Computed properties of Si2AsP (Cm)

The starting structure is that of GeP (C2/m), with Ge replaced by Si and half of the P replaced by As in one ordered arrangement.

How was it computed?
PBE+D3(BJ): plane-wave DFT (GPAW), gave the structure
HSE06@PBE: hybrid DFT (GPAW), at the PBE+D3(BJ) geometry
PET-OMat-S+D3(BJ): machine-learned potential, relaxed for itself

Computing times, on virtual CPUs of a shared server
Method | k-points | One run
PBE+D3(BJ) (GPAW) | 7×7×3 | 96 s on 4 CPUs
HSE06@PBE (GPAW) | 4×4×2 | 7.8 min on 2 CPUs
PET-OMat-S+D3(BJ) | n/a | under 1 s on 1 CPU
One run is the wall time to compute the 12-atom cell from scratch, at fixed geometry with those k-points, plus any analysis of its bands, orbitals and charges, which differs between methods.

The formation energy's elemental references include orthorhombic P.

Where are the atoms?
The crystal is monoclinic (Cm). Its primitive cell in extended XYZ format, in Å:
12
Lattice="0 -3.5974 0 -7.7203 1.7987 -0.1019 2.4204 0 -8.8939" pbc="T T T"
Si 0.187 -1.799 -8.284
Si -5.539 0 -0.747
Si -1.77 -1.799 -7.022
Si -3.52 0 -1.916
Si 0.425 0 -5.296
Si -5.634 -1.799 -3.741
P -2.135 -1.799 -1.649
P -0.953 -1.799 -4.905
P -4.24 0 -4.067
As 1.509 0 -7.457
As -6.826 -1.799 -1.634
As -3.303 0 -7.257

What does the calculation predict?
Property | Method and value
Band gap (eV) | PBE+D3(BJ) gives 0.68, HSE06@PBE gives 1.18
Formation energy (eV/atom) | PBE+D3(BJ) gives −0.095, PET-OMat-S+D3(BJ) gives −0.087
Volume per atom (Å³) | PBE+D3(BJ) gives 20.66, PET-OMat-S+D3(BJ) gives 20.86
Bulk modulus (GPa) | PET-OMat-S+D3(BJ) gives 35
Harmonic-mean hole mass (m_e) | PBE+D3(BJ) gives 0.47

In PBE+D3(BJ) the gap is indirect; the valence edge is mainly As p and Si p.

What is known of its stability?
At 0 K, PET-OMat-S+D3(BJ) finds no imaginary vibration in a supercell of 24 atoms.